Relaxed structures: Sr2YS3

Films of Sr2YS3 were cut with (10-10) or (11-20) faces. Each has the bulk's composition, and bare surfaces. Indices refer to the conventional cell of the ordered crystal (P-3m1). The in-plane lattice was held at the bulk's, and all atoms relaxed.

Sr2YS3 (P-3m1), relaxed in r2SCAN+D3(BJ):
{"group": "P-3m1", "cell": {"a": 4.08, "c": 10.203}, "sites": [["S", "1b", 0, 0, 0.5], ["S", "2d", "1/3", "2/3", 0.1495], ["Sr", "2d", "1/3", "2/3", 0.6726], ["Y", "1a", 0, 0, 0]]}

The (10-10) surface of Sr2YS3 (P-3m1), 10.5 Å film, relaxed in r2SCAN:
18
Lattice="4.1031 0 0 0 10.2547 0 0 0 22.3517" pbc="T T F"
Sr 0 7.069 6.4
S 0 1.289 6.586
S 2.052 5.294 7.505
Y 2.052 0.086 7.651
Sr 0 3.464 8.521
S 0 8.706 8.907
S 2.052 1.545 10
Sr 2.052 6.852 9.99
Y 0 0 11.176
S 0 5.127 11.176
Sr 2.052 3.402 12.362
S 2.052 8.71 12.352
S 0 1.549 13.445
Sr 0 6.791 13.831
Y 2.052 10.169 14.7
S 2.052 4.961 14.847
S 0 8.965 15.766
Sr 0 3.185 15.952

The (10-10) surface of Sr2YS3 (P-3m1), 10.5 Å film, relaxed in PBEsol:
18
Lattice="4.0494 0 0 0 10.1354 0 0 0 22.3517" pbc="T T F"
Sr 0 6.987 6.488
S 0 1.25 6.625
S 2.025 5.239 7.532
Y 2.025 0.091 7.754
Sr 0 3.409 8.571
S 0 8.592 8.92
S 2.025 1.548 10.014
Sr 2.025 6.777 10.015
Y 0 0 11.176
S 0 5.068 11.176
Sr 2.025 3.358 12.336
S 2.025 8.588 12.337
S 0 1.544 13.432
Sr 0 6.726 13.781
Y 2.025 10.044 14.597
S 2.025 4.896 14.82
S 0 8.885 15.727
Sr 0 3.149 15.863

The (10-10) surface of Sr2YS3 (P-3m1), 10.5 Å film, relaxed in r2SCAN+D3(BJ):
18
Lattice="4.081 0 0 0 10.2027 0 0 0 22.3517" pbc="T T F"
Sr 0 7.035 6.404
S 0 1.294 6.587
S 2.04 5.268 7.513
Y 2.04 0.09 7.661
Sr 0 3.446 8.539
S 0 8.662 8.909
S 2.04 1.544 10.004
Sr 2.04 6.819 9.992
Y 0 0 11.176
S 0 5.101 11.176
S 2.04 8.658 12.348
Sr 2.04 3.384 12.36
S 0 1.54 13.443
Sr 0 6.757 13.813
Y 2.04 10.113 14.691
S 2.04 4.935 14.838
S 0 8.909 15.764
Sr 0 3.167 15.947

The (11-20) surface of Sr2YS3 (P-3m1), 8.1 Å film, relaxed in r2SCAN:
24
Lattice="10.2547 0 0 0 7.1067 0 0 0 19.0741" pbc="T T F"
S 5.127 3.553 6.322
Sr 3.299 1.178 6.504
S 8.806 1.297 6.478
S 1.448 5.81 6.478
Sr 6.955 5.929 6.504
Y 0 3.553 6.94
S 5.127 0 8.388
Sr 6.848 2.411 8.384
Sr 3.407 4.696 8.384
Y 0 0 8.492
S 1.626 2.292 8.583
S 8.629 4.815 8.583
S 8.629 1.261 10.491
S 1.626 5.846 10.491
Y 0 3.553 10.582
Sr 3.407 1.143 10.691
S 5.127 3.553 10.687
Sr 6.848 5.964 10.691
Y 0 0 12.134
S 1.448 2.256 12.596
Sr 6.955 2.376 12.57
Sr 3.299 4.731 12.57
S 8.806 4.85 12.596
S 5.127 0 12.752

The (11-20) surface of Sr2YS3 (P-3m1), 8.1 Å film, relaxed in PBEsol:
24
Lattice="10.1354 0 0 0 7.0138 0 0 0 19.0741" pbc="T T F"
S 5.068 3.507 6.356
Sr 3.264 1.162 6.543
S 8.702 1.279 6.505
S 1.433 5.735 6.505
Sr 6.871 5.852 6.543
Y 0 3.507 6.971
S 5.068 0 8.406
Sr 6.768 2.38 8.403
Sr 3.367 4.634 8.403
Y 0 0 8.501
S 1.608 2.266 8.599
S 8.527 4.748 8.599
S 8.527 1.241 10.475
S 1.608 5.773 10.475
Y 0 3.507 10.573
Sr 3.367 1.127 10.671
S 5.068 3.507 10.668
Sr 6.768 5.887 10.671
Y 0 0 12.103
Sr 6.871 2.345 12.531
Sr 3.264 4.669 12.531
S 1.433 2.228 12.569
S 8.702 4.786 12.569
S 5.068 0 12.718

The (11-20) surface of Sr2YS3 (P-3m1), 8.1 Å film, relaxed in r2SCAN+D3(BJ):
24
Lattice="10.2027 0 0 0 7.0685 0 0 0 19.0741" pbc="T T F"
S 5.101 3.534 6.319
Sr 3.281 1.17 6.504
S 8.759 1.288 6.475
S 1.444 5.781 6.475
Sr 6.922 5.898 6.504
Y 0 3.534 6.94
S 5.101 0 8.395
Sr 6.811 2.399 8.389
Sr 3.392 4.669 8.389
Y 0 0 8.497
S 1.62 2.28 8.588
S 8.582 4.788 8.588
S 8.582 1.254 10.486
S 1.62 5.815 10.486
Y 0 3.534 10.577
Sr 3.392 1.135 10.686
S 5.101 3.534 10.679
Sr 6.811 5.934 10.686
Y 0 0 12.135
S 1.444 2.246 12.599
Sr 6.922 2.364 12.57
Sr 3.281 4.704 12.57
S 8.759 4.822 12.599
S 5.101 0 12.755
